Computed properties of Rb2CaCl4 (I4/mmm)

Rb2CaCl4 was derived from Rb2CdCl4 (I4/mmm) by replacing Cd by Ca.

The geometry is from r2SCAN (our DFT code, 500 eV cutoff) under symmetry constraints. Single-point runs followed with the hybrid HSE06 (our DFT code). Values from PBEsol (our DFT code) and the machine-learned potential PET-MAD-S 1.6 follow a separate relaxation.

Computing times, on virtual CPUs of a shared AMD EPYC server
Method | k-points | One run
r2SCAN (our DFT code) | 5×5×5 | 34 s on 1 CPU
PBEsol (our DFT code) | 5×5×5 | 21 s on 1 CPU
v2-sregTM (VASP) | 5×5×5 | not given
rSCAN (GPAW) | 5×5×5 | not given
HSE06 (our DFT code) | 3×3×3 | 35 s on 1 CPU
B3LYP (our DFT code) | 3×3×3 | 39 s on 1 CPU
HSE06+BSE (VASP) | 5×5×5 | not given
PET-MAD-S 1.6 | n/a | under 1 s on 1 CPU
One run is the wall time to compute the 7-atom cell from scratch, at fixed geometry with those k-points, plus any analysis of its bands, orbitals and charges, which differs between methods. The time of a method with +BSE in its name includes its semilocal bands and screening, but not the run whose gap it borrows.

A machine-learned potential finds that this structure, once disturbed, distorts and gains at least 6 meV per atom.

The crystal is tetragonal (I4/mmm). Its primitive cell in extended XYZ format, in Å:
7
Lattice="0 -5.3259 0 -5.3259 0 0 2.663 -2.663 -8.2667" pbc="T T T"
Cl 0 -2.663 0
Cl -2.663 0 0
Cl -2.663 -2.663 -5.558
Cl 0 -5.326 -2.709
Rb -2.663 -2.663 -2.34
Rb 0 -5.326 -5.926
Ca 0 0 0

Ca has 6 Cl at 2.66 to 2.71 Å.

Band gap (eV): r2SCAN gives 5.58, HSE06 gives 6.19, PBEsol gives 4.86
Formation energy (eV/atom): r2SCAN gives −2.471, PBEsol gives −2.214, PET-MAD-S 1.6 gives −2.484
Volume per atom (Å³): r2SCAN gives 33.50, PBEsol gives 32.57, PET-MAD-S 1.6 gives 33.51
Bulk modulus (GPa): PBEsol gives 20, PET-MAD-S 1.6 gives 20
Harmonic-mean electron mass (m_e): r2SCAN gives 0.456, PBEsol gives 0.436
Harmonic-mean hole mass (m_e): r2SCAN gives 2.68, PBEsol gives 2.49

In r2SCAN the gap is indirect; the valence edge is mainly Cl p. Excitons were added by the Bethe-Salpeter equation (HSE06+BSE, in VASP), on PBEsol bands moved rigidly to the gap of HSE06. In tests, such excitons' binding energies lay up to 35% above those of published calculations. The ions are held still. In a polar crystal their screening weakens the real binding, at times severalfold if it is well under 1 eV. The equation's k-mesh and limited bands can put its refractive index 5% off, or 10% near the absorption edge. HSE06's gap is often 1 to 3 eV too narrow in a wide-gap crystal, and about 1 eV in a thin film, which puts the excitons too low by as much, and an index up to 15% too high. In HSE06+BSE, the lowest direct exciton's binding energy is 1.05 eV, the lowest bright exciton's energy is 5.26 eV and the mean refractive index at 589 nm is 1.71. The binding energy counts from the smallest direct gap, and that exciton is bright.

At 0 K, r2SCAN finds no imaginary vibration at the zone centre, though PBEsol finds a vibration that is very soft or unstable.